Relaxed structures: Pt3In2

In Pt3In2, one In atom in 16 (site 3 of 3) was replaced by Fe, Sb or Bi. All runs used one cell of 40 atoms, in which the atoms and the lattice relaxed.

Fe substituting for In (site 3 of 3) in Pt3In2 (P63/mmc), 1 in 16, spin-polarized, relaxed in r2SCAN:
40
Lattice="5.594 0 0 -2.797 4.8446 0 0 0 27.6572" pbc="T T T"
In 2.797 1.615 1.149
Pt 0 1.605 1.286
Pt -1.407 4.042 1.286
Pt 1.407 4.042 1.286
In 0 0 3.484
In 0 3.23 3.487
Pt 0 1.612 5.723
Pt -1.401 4.038 5.723
Pt 1.401 4.038 5.723
In 2.797 1.615 5.776
Fe 0 3.23 7.824
Pt 1.391 0.803 8.15
Pt 4.203 0.803 8.15
Pt 2.797 3.239 8.15
In 0 0 10.349
In 2.797 1.615 10.349
Pt 1.391 0.803 12.559
Pt 4.203 0.803 12.559
Pt 2.797 3.238 12.559
In 0 3.23 12.67
In 2.797 1.615 14.951
Pt 0 1.606 15.071
Pt -1.406 4.042 15.071
Pt 1.406 4.042 15.071
In 0 0 17.279
In 0 3.23 17.28
Pt 0 1.605 19.486
Pt -1.407 4.042 19.486
Pt 1.407 4.042 19.486
In 2.797 1.615 19.609
In 0 3.23 21.88
Pt 1.39 0.803 22.004
Pt 4.204 0.803 22.004
Pt 2.797 3.239 22.004
In 0 0 24.209
In 2.797 1.615 24.21
Pt 1.39 0.802 26.419
Pt 4.204 0.802 26.419
Pt 2.797 3.24 26.419
In 0 3.23 26.544

Fe substituting for In (site 3 of 3) in Pt3In2 (P63/mmc), 1 in 16, spin-polarized, relaxed in PBEsol:
40
Lattice="5.5645 0 0 -2.7822 4.819 0 0 0 27.4289" pbc="T T T"
In 2.782 1.606 1.183
Pt 0 1.598 1.253
Pt -1.398 4.02 1.253
Pt 1.398 4.02 1.253
In 0 0 3.457
In 0 3.213 3.456
Pt 0 1.608 5.695
In 2.782 1.606 5.681
Pt -1.39 4.015 5.695
Pt 1.39 4.015 5.695
Fe 0 3.213 7.8
Pt 1.386 0.8 8.064
Pt 4.178 0.8 8.064
Pt 2.782 3.218 8.064
In 0 0 10.264
In 2.782 1.606 10.264
Pt 1.386 0.8 12.477
Pt 4.179 0.8 12.477
In 0 3.213 12.522
Pt 2.782 3.219 12.477
Pt 0 1.6 14.924
In 2.782 1.606 14.869
Pt -1.397 4.019 14.924
Pt 1.397 4.019 14.924
In 0 0 17.136
In 0 3.213 17.137
Pt 0 1.599 19.347
Pt -1.397 4.019 19.347
Pt 1.397 4.019 19.347
In 2.782 1.606 19.407
In 0 3.213 21.741
Pt 1.384 0.799 21.8
Pt 4.18 0.799 21.8
Pt 2.782 3.221 21.8
In 0 0 24.011
In 2.782 1.606 24.01
Pt 1.384 0.799 26.224
Pt 4.18 0.799 26.224
Pt 2.782 3.221 26.224
In 0 3.213 26.286

Fe substituting for In (site 3 of 3) in Pt3In2 (P63/mmc), 1 in 16, spin-polarized, relaxed in HSE06:
40
Lattice="5.5909 0 0 -2.7955 4.8419 0 0 0 27.5897" pbc="T T T"
In 2.795 1.614 1.156
Pt 0 1.605 1.27
Pt -1.405 4.039 1.27
Pt 1.405 4.039 1.27
In 0 0 3.47
In 0 3.228 3.475
Pt 0 1.611 5.712
Pt -1.4 4.036 5.712
Pt 1.4 4.036 5.712
In 2.795 1.614 5.758
Fe 0 3.228 7.809
Pt 1.39 0.803 8.127
Pt 4.201 0.803 8.127
Pt 2.795 3.237 8.127
In 0 0 10.327
In 2.795 1.614 10.327
Pt 1.391 0.803 12.54
Pt 4.2 0.803 12.54
Pt 2.795 3.236 12.54
In 0 3.228 12.632
In 2.795 1.614 14.927
Pt 0 1.605 15.028
Pt -1.405 4.039 15.028
Pt 1.405 4.039 15.028
In 0 0 17.238
In 0 3.228 17.239
Pt 0 1.605 19.448
Pt -1.405 4.039 19.448
Pt 1.405 4.039 19.448
In 2.795 1.614 19.552
In 0 3.228 21.837
Pt 1.39 0.802 21.942
Pt 4.201 0.802 21.942
Pt 2.795 3.237 21.942
In 0 0 24.15
In 2.795 1.614 24.15
Pt 1.389 0.802 26.361
Pt 4.201 0.802 26.361
Pt 2.795 3.237 26.361
In 0 3.228 26.467

Sb substituting for In (site 3 of 3) in Pt3In2 (P63/mmc), 1 in 16, relaxed in r2SCAN:
40
Lattice="5.607 0 0 -2.8035 4.8558 0 0 0 27.87" pbc="T T T"
In 2.798 1.621 1.09
Pt -0.005 1.616 1.234
Pt -1.412 4.052 1.234
Pt 1.401 4.052 1.234
In 5.601 0.003 3.397
In -0.006 3.24 3.437
Pt 0.007 1.591 5.651
Pt -1.44 4.053 5.651
Pt 1.416 4.076 5.651
In 2.798 1.621 5.823
Sb -0.006 3.24 7.875
Pt 1.484 0.636 8.316
Pt 4.308 0.977 8.316
Pt 2.601 3.252 8.316
In 2.798 1.621 10.539
In 5.601 0.003 10.55
Pt 1.388 0.81 12.73
Pt 4.205 0.806 12.73
Pt 2.8 3.248 12.73
In -0.006 3.24 12.863
In 2.798 1.621 15.135
Pt -0.006 1.611 15.246
Pt -1.417 4.055 15.246
Pt 1.405 4.055 15.246
In 5.601 0.003 17.457
In -0.006 3.24 17.454
Pt -0.006 1.613 19.655
Pt -1.415 4.054 19.655
Pt 1.404 4.054 19.655
In 2.798 1.621 19.778
In -0.006 3.24 22.048
Pt 1.388 0.808 22.172
Pt 4.207 0.807 22.172
Pt 2.798 3.249 22.172
In 5.601 0.003 24.372
In 2.798 1.621 24.374
Pt 1.386 0.807 26.58
Pt 4.209 0.806 26.58
Pt 2.798 3.251 26.58
In -0.006 3.24 26.694

Sb substituting for In (site 3 of 3) in Pt3In2 (P63/mmc), 1 in 16, relaxed in PBEsol:
40
Lattice="5.5794 0 0 -2.7897 4.8319 0 0 0 27.6258" pbc="T T T"
In 2.784 1.613 1.124
Pt -0.005 1.61 1.202
Pt -1.404 4.031 1.202
Pt 1.392 4.031 1.202
In 5.574 0.003 3.37
In -0.006 3.224 3.411
Pt 0.015 1.584 5.627
Pt -1.436 4.026 5.627
Pt 1.404 4.062 5.627
In 2.784 1.613 5.746
Sb -0.006 3.224 7.843
Pt 1.461 0.662 8.215
Pt 4.269 0.944 8.215
Pt 2.621 3.235 8.215
In 2.784 1.613 10.442
In 5.574 0.003 10.454
Pt 1.383 0.806 12.637
Pt 4.184 0.804 12.637
Pt 2.785 3.23 12.637
In -0.006 3.224 12.707
In 2.784 1.613 15.039
Pt -0.006 1.605 15.088
Pt -1.408 4.034 15.088
Pt 1.397 4.034 15.088
In 5.574 0.003 17.303
In -0.006 3.224 17.3
Pt -0.006 1.607 19.505
Pt -1.406 4.033 19.505
Pt 1.395 4.033 19.505
In 2.784 1.613 19.566
In -0.006 3.224 21.896
Pt 1.383 0.805 21.956
Pt 4.185 0.804 21.956
Pt 2.784 3.231 21.956
In 5.574 0.003 24.16
In 2.784 1.613 24.162
Pt 1.381 0.804 26.372
Pt 4.186 0.803 26.372
In -0.006 3.224 26.423
Pt 2.785 3.233 26.372

Sb substituting for In (site 3 of 3) in Pt3In2 (P63/mmc), 1 in 16, relaxed in HSE06:
40
Lattice="5.6004 0 0 -2.8002 4.8501 0 0 0 27.7991" pbc="T T T"
In 2.794 1.619 1.1
Pt -0.006 1.614 1.226
Pt -1.41 4.047 1.226
Pt 1.399 4.047 1.226
In 5.595 0.003 3.389
In -0.006 3.236 3.431
Pt 0.012 1.59 5.649
Pt -1.44 4.044 5.649
Pt 1.411 4.075 5.649
In 2.794 1.619 5.798
Sb -0.006 3.236 7.851
Pt 1.478 0.644 8.281
Pt 4.298 0.967 8.281
Pt 2.608 3.248 8.281
In 5.595 0.003 10.523
In 2.794 1.619 10.51
Pt 1.387 0.809 12.703
Pt 4.2 0.806 12.703
Pt 2.796 3.244 12.703
In -0.006 3.236 12.819
In 2.794 1.619 15.105
Pt -0.006 1.609 15.198
Pt -1.415 4.05 15.198
Pt 1.403 4.05 15.198
In 5.595 0.003 17.412
In -0.006 3.236 17.408
Pt -0.006 1.612 19.613
Pt -1.413 4.049 19.613
Pt 1.401 4.048 19.613
In 2.794 1.619 19.719
In -0.006 3.236 22.004
Pt 1.387 0.807 22.109
Pt 4.202 0.807 22.109
Pt 2.795 3.245 22.109
In 5.595 0.003 24.312
In 2.794 1.619 24.312
Pt 1.385 0.807 26.522
Pt 4.203 0.805 26.522
Pt 2.795 3.246 26.522
In -0.006 3.236 26.62

Bi substituting for In (site 3 of 3) in Pt3In2 (P63/mmc), 1 in 16, relaxed in r2SCAN:
40
Lattice="5.6189 0 0 -2.8095 4.8661 0 0 0 27.8701" pbc="T T T"
In 2.809 1.622 1.075
Pt 0 1.617 1.215
Pt -1.409 4.058 1.215
Pt 1.409 4.058 1.215
In 0 0 3.375
In 0 3.244 3.417
Pt 0 1.59 5.616
Pt -1.433 4.071 5.616
Pt 1.433 4.071 5.616
In 2.809 1.622 5.808
Bi 0 3.244 7.961
Pt 1.395 0.805 8.315
Pt 4.224 0.805 8.315
Pt 2.809 3.256 8.315
In 2.809 1.622 10.549
In 0 0 10.558
Pt 1.397 0.807 12.731
Pt 4.222 0.807 12.731
Pt 2.809 3.253 12.731
In 0 3.244 12.872
In 2.809 1.622 15.131
Pt 0 1.61 15.247
Pt -1.415 4.061 15.247
Pt 1.415 4.061 15.247
In 0 0 17.457
In 0 3.244 17.453
Pt 0 1.613 19.652
Pt -1.412 4.06 19.652
Pt 1.412 4.06 19.652
In 2.809 1.622 19.774
In 0 3.244 22.042
Pt 1.397 0.806 22.164
Pt 4.222 0.806 22.164
Pt 2.809 3.253 22.164
In 0 0 24.361
In 2.809 1.622 24.364
Pt 1.395 0.805 26.567
Pt 4.224 0.805 26.567
Pt 2.809 3.255 26.567
In 0 3.244 26.681

Bi substituting for In (site 3 of 3) in Pt3In2 (P63/mmc), 1 in 16, relaxed in PBEsol:
40
Lattice="5.5928 0 0 -2.7964 4.8435 0 0 0 27.5867" pbc="T T T"
In 2.796 1.615 1.117
Pt 0 1.611 1.19
Pt -1.402 4.038 1.19
Pt 1.402 4.038 1.19
In 0 0 3.357
In 0 3.229 3.398
Pt 0 1.585 5.6
Pt -1.424 4.051 5.6
Pt 1.424 4.051 5.6
In 2.796 1.615 5.716
Bi 0 3.229 7.947
Pt 1.389 0.802 8.186
Pt 4.204 0.802 8.186
Pt 2.796 3.24 8.186
In 0 0 10.433
In 2.796 1.615 10.423
Pt 1.392 0.804 12.611
Pt 4.2 0.804 12.611
Pt 2.796 3.236 12.611
In 0 3.229 12.688
In 2.796 1.615 15.007
Pt 0 1.605 15.06
Pt -1.406 4.041 15.06
Pt 1.406 4.041 15.06
In 0 0 17.273
In 0 3.229 17.269
Pt 0 1.608 19.473
In 2.796 1.615 19.531
Pt -1.404 4.04 19.473
Pt 1.404 4.04 19.473
Pt 1.392 0.804 21.917
Pt 4.201 0.804 21.917
In 0 3.229 21.86
Pt 2.796 3.236 21.917
In 0 0 24.119
In 2.796 1.615 24.12
Pt 1.39 0.803 26.328
Pt 4.202 0.803 26.328
Pt 2.796 3.238 26.328
In 0 3.229 26.379

Bi substituting for In (site 3 of 3) in Pt3In2 (P63/mmc), 1 in 16, relaxed in HSE06:
40
Lattice="5.613 0 0 -2.8065 4.861 0 0 0 27.7896" pbc="T T T"
In 2.806 1.62 1.086
Pt 0 1.615 1.207
Pt -1.408 4.053 1.207
Pt 1.408 4.053 1.207
In 0 0 3.368
In 0 3.241 3.411
Pt 0 1.589 5.614
Pt -1.43 4.066 5.614
Pt 1.43 4.066 5.614
In 2.806 1.62 5.783
Bi 0 3.241 7.937
Pt 1.394 0.805 8.277
Pt 4.219 0.805 8.277
Pt 2.806 3.252 8.277
In 0 0 10.524
In 2.806 1.62 10.515
Pt 1.396 0.806 12.699
Pt 4.217 0.806 12.699
Pt 2.806 3.249 12.699
In 0 3.241 12.821
In 2.806 1.62 15.096
Pt 0 1.609 15.194
Pt -1.413 4.056 15.194
Pt 1.413 4.056 15.194
In 0 0 17.406
In 0 3.241 17.401
Pt 0 1.612 19.603
Pt -1.41 4.055 19.603
Pt 1.41 4.055 19.603
In 2.806 1.62 19.707
In 0 3.241 21.99
Pt 1.395 0.806 22.093
Pt 4.217 0.806 22.093
Pt 2.806 3.25 22.093
In 0 0 24.294
In 2.806 1.62 24.294
Pt 1.394 0.805 26.501
Pt 4.219 0.805 26.501
Pt 2.806 3.251 26.501
In 0 3.241 26.597
